Na3Cu3P2Se8 (P1)

Na3Cu3P2Se8 was modelled from Ag3Cu3P2S8 (P1) by replacing Ag by Na, then replacing S by Se.

We optimised the atoms and lattice with plane-wave r2SCAN in VASP. We then ran the hybrid HSE06 (VASP) on the result. For comparison we relaxed it with PBEsol (VASP).

Computing times, on virtual CPUs of a shared Intel Xeon server
Method | k-points | One run
r2SCAN (VASP) | 4×4×3 | not given
r2SCAN (GPAW) | 4×4×3 | 12 min on 8 CPUs
PBEsol (VASP) | 4×4×3 | not given
LAK (VASP) | 4×4×3 | not given
TASK (VASP) | 4×4×3 | not given
HSEsol (VASP) | 2×2×2 | not given
HSE06 (VASP) | 2×2×2 | not given
One run is the wall time to compute the 16-atom cell from scratch, at fixed geometry with those k-points, plus any analysis of its bands, orbitals and charges, which differs between methods.

The formation energy's elemental references include orthorhombic P.

The crystal is triclinic (P1). Its primitive cell in POSCAR format:
Na3Cu3P2Se8
1.0
6.4728 0.139 -0.0321
0.1967 6.5861 -0.0189
0.0109 0.0421 8.929
P Se Cu Na
2 8 3 3
Direct
0.5084 0.3542 0.9996
0.9816 0.9709 0.4927
0.3255 0.8866 0.4982
0.3716 0.5109 0.2021
0.4307 0.0206 0.0008
0.3968 0.5027 0.7881
0.8486 0.3799 0.0103
0.8491 0.9057 0.7147
0.843 0.7961 0.3063
0.9125 0.2981 0.4497
0.0137 0.4772 0.2312
0.4856 0.8546 0.7527
0.4784 0.8561 0.2457
0.9876 0.9536 0.0259
0.9516 0.4815 0.7245
0.4575 0.3047 0.4896

At 0 K, the machine-learned potential PET-OMat-S+D3(BJ) finds almost no stiffness against one strain.

Property | r2SCAN | HSE06 | PBEsol
Band gap (eV) | 1.25 | 2.08 | 0.85
Formation energy (eV/atom) | −0.528 | n/a | −0.405
Volume per atom (Å³) | 23.78 | n/a | 23.12
Harmonic-mean electron mass (m_e) | 0.242 | n/a | 0.182

In r2SCAN the gap is indirect; the valence edge is mainly Cu d and Se p.